Relaxed structures: K2NaIrH6

Films of K2NaIrH6 with (110) faces were cut to different thicknesses. Each has the bulk's composition, and bare surfaces. Indices refer to the conventional cell of the ordered crystal (Fm-3m). The in-plane lattice was held at the bulk's, and all atoms relaxed.

K2NaIrH6 (Fm-3m), relaxed in PBEsol:
{"group": "Fm-3m", "cell": {"a": 7.992}, "sites": [["H", "24e", 0, 0, 0.2896], ["Ir", "4b", 0, 0, 0.5], ["K", "8c", 0.25, 0.25, 0.25], ["Na", "4a", 0, 0, 0]]}

K2NaIrH6 (Fm-3m), relaxed in r2SCAN+SOC:
{"group": "Fm-3m", "cell": {"a": 8.021}, "sites": [["H", "24e", 0, 0, 0.2903], ["Ir", "4b", 0, 0, 0.5], ["K", "8c", 0.25, 0.25, 0.25], ["Na", "4a", 0, 0, 0]]}

The (110) surface of K2NaIrH6 (Fm-3m), 5.7 Å film, relaxed in HSE06:
20
Lattice="5.691 0 0 0 8.0483 0 0 0 18.204" pbc="T T F"
H 1.755 0 6.701
H 3.936 0 6.701
K 0 1.798 7.619
K 0 6.251 7.619
Na 2.846 4.024 7.83
Ir 2.846 0 7.927
H 2.846 1.686 7.857
H 2.846 6.362 7.857
H 1.185 4.024 9.051
H 4.506 4.024 9.051
H 1.66 0 9.153
H 4.031 0 9.153
H 0 2.338 10.347
Ir 0 4.024 10.277
H 0 5.711 10.347
Na 0 0 10.374
K 2.846 2.226 10.585
K 2.846 5.822 10.585
H 1.09 4.024 11.503
H 4.601 4.024 11.503

The (110) surface of K2NaIrH6 (Fm-3m), 5.7 Å film, relaxed in PBEsol:
20
Lattice="5.651 0 0 0 7.9918 0 0 0 18.204" pbc="T T F"
H 1.745 0 6.695
H 3.906 0 6.695
K 0 1.779 7.649
K 0 6.213 7.649
Na 2.826 3.996 7.784
Ir 2.826 0 7.935
H 2.826 1.685 7.866
H 2.826 6.307 7.866
H 1.194 3.996 9.054
H 4.457 3.996 9.054
H 1.631 0 9.15
H 4.02 0 9.15
H 0 2.311 10.338
Ir 0 3.996 10.269
H 0 5.681 10.338
Na 0 0 10.42
K 2.826 2.217 10.555
K 2.826 5.775 10.555
H 1.081 3.996 11.509
H 4.57 3.996 11.509

The (110) surface of K2NaIrH6 (Fm-3m), 5.7 Å film, relaxed in r2SCAN:
20
Lattice="5.6713 0 0 0 8.0205 0 0 0 18.204" pbc="T T F"
H 1.745 0 6.692
H 3.926 0 6.692
K 0 1.795 7.625
K 0 6.225 7.625
Na 2.836 4.01 7.813
Ir 2.836 0 7.919
H 2.836 1.686 7.859
H 2.836 6.334 7.859
H 1.645 0 9.139
H 4.026 0 9.139
H 1.19 4.01 9.065
H 4.481 4.01 9.065
H 0 2.324 10.345
Ir 0 4.01 10.285
H 0 5.697 10.345
Na 0 0 10.391
K 2.836 2.215 10.579
K 2.836 5.805 10.579
H 1.091 4.01 11.512
H 4.581 4.01 11.512

The (110) surface of K2NaIrH6 (Fm-3m), 5.7 Å film, relaxed in r2SCAN+SOC:
20
Lattice="5.6714 0 0 0 8.0206 0 0 0 18.204" pbc="T T F"
H 1.744 0 6.693
H 3.928 0 6.693
K 0 1.795 7.624
K 0 6.226 7.624
Na 2.836 4.01 7.812
Ir 2.836 0 7.92
H 2.836 1.687 7.859
H 2.836 6.334 7.859
H 1.645 0 9.139
H 4.026 0 9.139
H 1.19 4.01 9.065
H 4.481 4.01 9.065
H 0 2.323 10.345
Ir 0 4.01 10.284
H 0 5.697 10.345
Na 0 0 10.392
K 2.836 2.215 10.58
K 2.836 5.805 10.58
H 1.092 4.01 11.51
H 4.579 4.01 11.51

The (110) surface of K2NaIrH6 (Fm-3m), 8.5 Å film, relaxed in HSE06:
30
Lattice="5.691 0 0 0 8.0483 0 0 0 21.0296" pbc="T T F"
H 1.741 0 6.505
H 3.95 0 6.505
K 0 1.76 7.544
K 0 6.288 7.544
Ir 2.846 0 7.721
H 2.846 1.698 7.662
H 2.846 6.351 7.662
Na 2.846 4.024 8.031
H 1.611 0 8.914
H 4.08 0 8.914
H 1.148 4.024 9.299
H 4.543 4.024 9.299
Na 0 0 10.515
K 2.846 1.9 10.515
H 0 2.348 10.515
Ir 0 4.024 10.515
H 0 5.701 10.515
K 2.846 6.149 10.515
H 1.148 4.024 11.731
H 4.543 4.024 11.731
H 1.611 0 12.115
H 4.08 0 12.115
Na 2.846 4.024 12.999
Ir 2.846 0 13.308
H 2.846 1.698 13.368
H 2.846 6.351 13.368
K 0 1.76 13.485
K 0 6.288 13.485
H 1.741 0 14.524
H 3.95 0 14.524

The (110) surface of K2NaIrH6 (Fm-3m), 8.5 Å film, relaxed in PBEsol:
30
Lattice="5.651 0 0 0 7.9918 0 0 0 21.0296" pbc="T T F"
H 1.727 0 6.512
H 3.924 0 6.512
K 0 1.75 7.58
K 0 6.242 7.58
Ir 2.826 0 7.739
H 2.826 1.694 7.67
H 2.826 6.298 7.67
Na 2.826 3.996 8.009
H 1.594 0 8.931
H 4.057 0 8.931
H 1.149 3.996 9.299
H 4.502 3.996 9.299
Na 0 0 10.515
K 2.826 1.895 10.515
H 0 2.318 10.515
Ir 0 3.996 10.515
H 0 5.673 10.515
K 2.826 6.096 10.515
H 1.149 3.996 11.73
H 4.502 3.996 11.73
H 1.594 0 12.098
H 4.057 0 12.098
Na 2.826 3.996 13.02
Ir 2.826 0 13.29
K 0 1.75 13.449
H 2.826 1.694 13.359
K 0 6.242 13.449
H 2.826 6.298 13.359
H 1.727 0 14.517
H 3.924 0 14.517

The (110) surface of K2NaIrH6 (Fm-3m), 8.5 Å film, relaxed in r2SCAN:
30
Lattice="5.6713 0 0 0 8.0205 0 0 0 21.0296" pbc="T T F"
H 1.729 0 6.513
H 3.942 0 6.513
K 0 1.765 7.563
K 0 6.256 7.563
Ir 2.836 0 7.728
H 2.836 1.697 7.675
H 2.836 6.323 7.675
Na 2.836 4.01 8.014
H 1.603 0 8.922
H 4.068 0 8.922
H 1.151 4.01 9.301
H 4.521 4.01 9.301
Na 0 0 10.515
K 2.836 1.903 10.515
H 0 2.334 10.515
Ir 0 4.01 10.515
H 0 5.687 10.515
K 2.836 6.117 10.515
H 1.151 4.01 11.728
H 4.521 4.01 11.728
H 1.603 0 12.108
H 4.068 0 12.108
Na 2.836 4.01 13.016
Ir 2.836 0 13.302
H 2.836 1.697 13.355
H 2.836 6.323 13.355
K 0 1.765 13.467
K 0 6.256 13.467
H 1.729 0 14.516
H 3.942 0 14.516

The (110) surface of K2NaIrH6 (Fm-3m), 8.5 Å film, relaxed in r2SCAN+SOC:
30
Lattice="5.6714 0 0 0 8.0206 0 0 0 21.0296" pbc="T T F"
H 1.728 0 6.514
H 3.943 0 6.514
K 0 1.765 7.562
K 0 6.255 7.562
Ir 2.836 0 7.73
H 2.836 1.698 7.677
H 2.836 6.323 7.677
Na 2.836 4.01 8.011
H 1.604 0 8.922
H 4.068 0 8.922
H 1.152 4.01 9.301
H 4.52 4.01 9.301
Na 0 0 10.515
K 2.836 1.905 10.515
H 0 2.333 10.515
Ir 0 4.01 10.515
H 0 5.687 10.515
K 2.836 6.115 10.515
H 1.152 4.01 11.728
H 4.52 4.01 11.728
H 1.604 0 12.107
H 4.068 0 12.107
Na 2.836 4.01 13.019
Ir 2.836 0 13.3
H 2.836 1.698 13.353
H 2.836 6.323 13.353
K 0 1.765 13.467
K 0 6.255 13.467
H 1.728 0 14.515
H 3.943 0 14.515

The (110) surface of K2NaIrH6 (Fm-3m), 11.3 Å film, relaxed in HSE06:
40
Lattice="5.691 0 0 0 8.0483 0 0 0 23.8551" pbc="T T F"
H 1.746 0 6.561
H 3.945 0 6.561
K 0 1.764 7.567
K 0 6.284 7.567
H 2.846 1.694 7.718
H 2.846 6.354 7.718
Ir 2.846 0 7.78
Na 2.846 4.024 7.962
H 1.616 0 8.98
H 4.075 0 8.98
H 1.151 4.024 9.181
H 4.54 4.024 9.181
H 0 2.345 10.405
Ir 0 4.024 10.393
H 0 5.704 10.405
Na 0 0 10.521
K 2.846 1.959 10.546
K 2.846 6.09 10.546
H 1.182 4.024 11.586
H 4.509 4.024 11.586
H 1.664 0 12.269
H 4.027 0 12.269
K 0 2.065 13.309
Na 2.846 4.024 13.334
K 0 5.983 13.309
Ir 2.846 0 13.462
H 2.846 1.679 13.45
H 2.846 6.369 13.45
H 1.694 0 14.674
H 3.997 0 14.674
H 1.23 4.024 14.876
H 4.461 4.024 14.876
Na 0 0 15.893
H 0 2.33 16.137
Ir 0 4.024 16.075
H 0 5.718 16.137
K 2.846 2.26 16.288
K 2.846 5.788 16.288
H 1.099 4.024 17.294
H 4.592 4.024 17.294

The (110) surface of K2NaIrH6 (Fm-3m), 11.3 Å film, relaxed in PBEsol:
40
Lattice="5.651 0 0 0 7.9918 0 0 0 23.8551" pbc="T T F"
H 1.733 0 6.577
H 3.918 0 6.577
K 0 1.751 7.614
K 0 6.241 7.614
H 2.826 1.691 7.74
H 2.826 6.3 7.74
Ir 2.826 0 7.808
Na 2.826 3.996 7.945
H 1.597 0 9.005
H 4.054 0 9.005
H 1.154 3.996 9.195
H 4.497 3.996 9.195
H 0 2.316 10.414
Ir 0 3.996 10.404
H 0 5.676 10.414
K 2.826 1.95 10.549
K 2.826 6.042 10.549
Na 0 0 10.552
H 1.179 3.996 11.6
H 4.472 3.996 11.6
H 1.646 0 12.255
H 4.005 0 12.255
K 0 2.046 13.306
Na 2.826 3.996 13.303
K 0 5.946 13.306
H 2.826 1.68 13.441
H 2.826 6.312 13.441
Ir 2.826 0 13.451
H 1.671 0 14.66
H 3.98 0 14.66
H 1.229 3.996 14.85
H 4.422 3.996 14.85
Na 0 0 15.91
Ir 0 3.996 16.048
H 0 2.305 16.115
H 0 5.687 16.115
K 2.826 2.245 16.241
K 2.826 5.747 16.241
H 1.093 3.996 17.278
H 4.558 3.996 17.278

The (110) surface of K2NaIrH6 (Fm-3m), 11.3 Å film, relaxed in r2SCAN:
40
Lattice="5.6713 0 0 0 8.0205 0 0 0 23.8551" pbc="T T F"
H 1.734 0 6.57
H 3.937 0 6.57
K 0 1.766 7.588
K 0 6.254 7.588
H 2.836 1.694 7.733
H 2.836 6.327 7.733
Ir 2.836 0 7.788
Na 2.836 4.01 7.949
H 1.607 0 8.988
H 4.064 0 8.988
H 1.157 4.01 9.197
H 4.515 4.01 9.197
H 0 2.331 10.414
Ir 0 4.01 10.404
H 0 5.69 10.414
Na 0 0 10.536
K 2.836 1.957 10.548
K 2.836 6.063 10.548
H 1.18 4.01 11.599
H 4.491 4.01 11.599
H 1.655 0 12.257
H 4.016 0 12.257
K 0 2.053 13.307
Na 2.836 4.01 13.319
K 0 5.967 13.307
H 2.836 1.679 13.441
H 2.836 6.341 13.441
Ir 2.836 0 13.451
H 1.679 0 14.658
H 3.992 0 14.658
H 1.228 4.01 14.867
H 4.443 4.01 14.867
Na 0 0 15.906
H 0 2.317 16.122
Ir 0 4.01 16.068
H 0 5.704 16.122
K 2.836 2.244 16.267
K 2.836 5.776 16.267
H 1.102 4.01 17.285
H 4.57 4.01 17.285

The (110) surface of K2NaIrH6 (Fm-3m), 11.3 Å film, relaxed in r2SCAN+SOC:
40
Lattice="5.6714 0 0 0 8.0206 0 0 0 23.8551" pbc="T T F"
H 1.733 0 6.571
H 3.938 0 6.571
K 0 1.766 7.587
K 0 6.254 7.587
H 2.836 1.695 7.735
H 2.836 6.326 7.735
Ir 2.836 0 7.789
Na 2.836 4.01 7.947
H 1.608 0 8.988
H 4.064 0 8.988
H 1.157 4.01 9.197
H 4.515 4.01 9.197
H 0 2.33 10.415
Ir 0 4.01 10.404
H 0 5.69 10.415
Na 0 0 10.536
K 2.836 1.958 10.548
K 2.836 6.063 10.548
H 1.181 4.01 11.599
H 4.49 4.01 11.599
H 1.655 0 12.256
H 4.017 0 12.256
K 0 2.052 13.307
Na 2.836 4.01 13.319
K 0 5.968 13.307
H 2.836 1.68 13.44
H 2.836 6.341 13.44
Ir 2.836 0 13.451
H 1.679 0 14.658
H 3.993 0 14.658
H 1.228 4.01 14.867
H 4.443 4.01 14.867
Na 0 0 15.908
H 0 2.316 16.12
Ir 0 4.01 16.066
H 0 5.705 16.12
K 2.836 2.244 16.268
K 2.836 5.777 16.268
H 1.103 4.01 17.284
H 4.569 4.01 17.284
